Crystal record: WMoIrAg (Pmm2)

The starting structure is that of WIr (Pmma), with 1/2 of the Ir replaced by Ag and 1/2 of the W replaced by Mo in one ordered arrangement.

How was it computed?
Structure relaxed by LDA in the program VASP. Relaxed separately: the machine-learned potential PET-OMat-S.

Computing times, on virtual CPUs of a shared server
Method | k-points | One run
LDA (VASP) | 14×9×8 | 2.8 min on 1 CPU
PET-OMat-S | n/a | under 1 s on 1 CPU
One run is the wall time to compute the 4-atom cell from scratch, at fixed geometry with those k-points, plus any analysis of its bands, orbitals and charges, which differs between methods.

The density of states is a broadened average over interpolated bands, and can be 20% or more from the value at the Fermi level itself. The Fermi velocity is from interpolated bands, which at times puts it 10 to 20% too low. The k-mesh alone can make changes of about 3% in the density of states, so its trend here is hardly resolved.

Where are the atoms?
The crystal is orthorhombic (Pmm2). Its primitive cell in fractional coordinates:
a, b, c = 2.738, 4.445, 4.89 Å; α, β, γ = 90°, 90°, 90°
Mo 0 0 0.1613
Ag 0.5 0.5 0.3378
W 0 0.5 0.8356
Ir 0.5 0 0.6653

What does the calculation predict?
Property | LDA | PET-OMat-S
Formation energy (eV/atom) | 0.138 | 0.198
Volume per atom (Å³) | 14.88 | 15.61
Bulk modulus (GPa) | n/a | 244
Density of states at E_F (states/eV per atom) | 0.67 | n/a
Mean Fermi velocity (10⁵ m/s) | 4.0 | n/a

It has no band gap in LDA, and the states at the Fermi level are mainly Mo d and W d.

What is known of its stability?
At 0 K, PET-OMat-S finds no imaginary vibration in a supercell of 64 atoms. In LDA it is unstable against its elements.